Relaxed structures: InAlPSb

Hydrostatic pressure was applied to InAlPSb. The atoms and the lattice relaxed at each pressure.

InAlPSb (Pmm2), relaxed in PBEsol+D3 (GPAW):
{"group": "Pmm2", "cell": {"a": 4.179, "b": 4.241, "c": 5.953}, "sites": [["Al", "1a", 0, 0, 0.9739], ["In", "1d", 0.5, 0.5, 0.5275], ["P", "1c", 0.5, 0, 0.768], ["Sb", "1b", 0, 0.5, 0.2306]]}

InAlPSb (Pmm2), relaxed in r2SCAN+D4 (VASP):
{"group": "Pmm2", "cell": {"a": 4.198, "b": 4.271, "c": 6.018}, "sites": [["Al", "1a", 0, 0, 0.9739], ["In", "1d", 0.5, 0.5, 0.5274], ["P", "1c", 0.5, 0, 0.7692], ["Sb", "1b", 0, 0.5, 0.2294]]}

InAlPSb (Pmm2), at 1.5 GPa, relaxed in r2SCAN (VASP):
{"group": "Pmm2", "cell": {"a": 4.179, "b": 4.254, "c": 5.993}, "sites": [["Al", "1a", 0, 0, 0.9738], ["In", "1d", 0.5, 0.5, 0.5277], ["P", "1c", 0.5, 0, 0.7693], ["Sb", "1b", 0, 0.5, 0.2292]]}

InAlPSb (Pmm2), at 1.5 GPa, relaxed in PBEsol (Quantum ESPRESSO):
{"group": "Pmm2", "cell": {"a": 4.167, "b": 4.234, "c": 5.949}, "sites": [["Al", "1a", 0, 0, 0.9736], ["In", "1d", 0.5, 0.5, 0.5281], ["P", "1c", 0.5, 0, 0.7688], ["Sb", "1b", 0, 0.5, 0.2295]]}

InAlPSb (Pmm2), at 1.5 GPa, relaxed in PBEsol+D3 (GPAW):
{"group": "Pmm2", "cell": {"a": 4.148, "b": 4.211, "c": 5.907}, "sites": [["Al", "1a", 0, 0, 0.9735], ["In", "1d", 0.5, 0.5, 0.5279], ["P", "1c", 0.5, 0, 0.7682], ["Sb", "1b", 0, 0.5, 0.2303]]}

InAlPSb (Pmm2), at 1.5 GPa, relaxed in r2SCAN+D4 (VASP):
{"group": "Pmm2", "cell": {"a": 4.167, "b": 4.24, "c": 5.971}, "sites": [["Al", "1a", 0, 0, 0.9736], ["In", "1d", 0.5, 0.5, 0.5278], ["P", "1c", 0.5, 0, 0.7694], ["Sb", "1b", 0, 0.5, 0.2292]]}

InAlPSb (Pmm2), at 3 GPa, relaxed in r2SCAN (VASP):
{"group": "Pmm2", "cell": {"a": 4.151, "b": 4.225, "c": 5.948}, "sites": [["Al", "1a", 0, 0, 0.9734], ["In", "1d", 0.5, 0.5, 0.5281], ["P", "1c", 0.5, 0, 0.7695], ["Sb", "1b", 0, 0.5, 0.229]]}

InAlPSb (Pmm2), at 3 GPa, relaxed in PBEsol (Quantum ESPRESSO):
{"group": "Pmm2", "cell": {"a": 4.137, "b": 4.205, "c": 5.903}, "sites": [["Al", "1a", 0, 0, 0.9733], ["In", "1d", 0.5, 0.5, 0.5285], ["P", "1c", 0.5, 0, 0.769], ["Sb", "1b", 0, 0.5, 0.2292]]}

InAlPSb (Pmm2), at 3 GPa, relaxed in PBEsol+D3 (GPAW):
{"group": "Pmm2", "cell": {"a": 4.12, "b": 4.183, "c": 5.864}, "sites": [["Al", "1a", 0, 0, 0.9732], ["In", "1d", 0.5, 0.5, 0.5283], ["P", "1c", 0.5, 0, 0.7684], ["Sb", "1b", 0, 0.5, 0.2301]]}

InAlPSb (Pmm2), at 3 GPa, relaxed in r2SCAN+D4 (VASP):
{"group": "Pmm2", "cell": {"a": 4.138, "b": 4.213, "c": 5.927}, "sites": [["Al", "1a", 0, 0, 0.9732], ["In", "1d", 0.5, 0.5, 0.5283], ["P", "1c", 0.5, 0, 0.7696], ["Sb", "1b", 0, 0.5, 0.2289]]}

InAlPSb (Pmm2), at 6 GPa, relaxed in r2SCAN (VASP):
{"group": "Pmm2", "cell": {"a": 4.101, "b": 4.176, "c": 5.869}, "sites": [["Al", "1a", 0, 0, 0.9728], ["In", "1d", 0.5, 0.5, 0.5288], ["P", "1c", 0.5, 0, 0.7698], ["Sb", "1b", 0, 0.5, 0.2286]]}

InAlPSb (Pmm2), at 6 GPa, relaxed in PBEsol (Quantum ESPRESSO):
{"group": "Pmm2", "cell": {"a": 4.087, "b": 4.157, "c": 5.82}, "sites": [["Al", "1a", 0, 0, 0.9726], ["In", "1d", 0.5, 0.5, 0.5293], ["P", "1c", 0.5, 0, 0.7694], ["Sb", "1b", 0, 0.5, 0.2287]]}

InAlPSb (Pmm2), at 6 GPa, relaxed in PBEsol+D3 (GPAW):
{"group": "Pmm2", "cell": {"a": 4.071, "b": 4.135, "c": 5.788}, "sites": [["Al", "1a", 0, 0, 0.9726], ["In", "1d", 0.5, 0.5, 0.529], ["P", "1c", 0.5, 0, 0.7688], ["Sb", "1b", 0, 0.5, 0.2296]]}

InAlPSb (Pmm2), at 6 GPa, relaxed in r2SCAN+D4 (VASP):
{"group": "Pmm2", "cell": {"a": 4.089, "b": 4.165, "c": 5.85}, "sites": [["Al", "1a", 0, 0, 0.9727], ["In", "1d", 0.5, 0.5, 0.529], ["P", "1c", 0.5, 0, 0.7698], ["Sb", "1b", 0, 0.5, 0.2285]]}
